Computed properties of La4Y2C3Se3 (C2/m)

This crystal was modelled from Y2CSe (R-3m) by replacing 66.7% of the Y by La in an ordered pattern.

Method
The geometry is from r2SCAN (500 eV cutoff) under symmetry constraints. Values from the hybrid HSE06 and PBEsol follow a separate relaxation.

Computing times, on virtual CPUs of a shared AMD EPYC server
Method | k-points | One run
r2SCAN | 6×6×5 | 2.4 min on 1 CPU
PBEsol | 6×6×5 | 2.7 min on 1 CPU
HSEsol | 6×6×5 | 97 s on 8 CPUs
HSE06 | 6×6×5 | 91 s on 8 CPUs
One run is the wall time to compute the 12-atom cell from scratch, at fixed geometry with those k-points, plus any analysis of its bands, orbitals and charges, which differs between methods.

The formation energy's elemental references include diamond-cubic C.

Structure
The crystal is monoclinic (C2/m). Its primitive cell in POSCAR format:
La4Y2C3Se3
1.0
-0.0096 -6.8578 -0.0082
-5.9342 -3.4372 0.0082
1.9891 -1.1484 -6.8962
C Se La Y
3 3 4 2
Direct
0.9885 0.9885 0
0.3333 0.3333 0
0.6782 0.6782 0
0.4905 0.4905 0.5
0.8333 0.8333 0.5
0.1761 0.1761 0.5
0.2606 0.7387 0.2097
0.9279 0.406 0.2097
0.406 0.9279 0.7903
0.7387 0.2606 0.7903
0.6045 0.0622 0.1958
0.0622 0.6045 0.8042

Properties
Property | r2SCAN | HSE06 | PBEsol
Band gap (eV) | 0.14 | 0.40 | 0.00
Formation energy (eV/atom) | −1.300 | −1.220 | −1.049
Volume per atom (Å³) | 23.35 | 23.15 | 22.42
Bulk modulus (GPa) | 87 | n/a | 88
Harmonic-mean hole mass (m_e) | n/a | 0.36 | n/a
Shear modulus (GPa) | 51 | n/a | 51

The r2SCAN gap is so narrow that the bands may be crossed or inverted. r2SCAN+SOC in a DFT program has no result, as its electronic state failed the program's own checks.

Stability
At 0 K, PBEsol finds it unstable, with imaginary vibration at the zone centre (down to 83i cm⁻¹).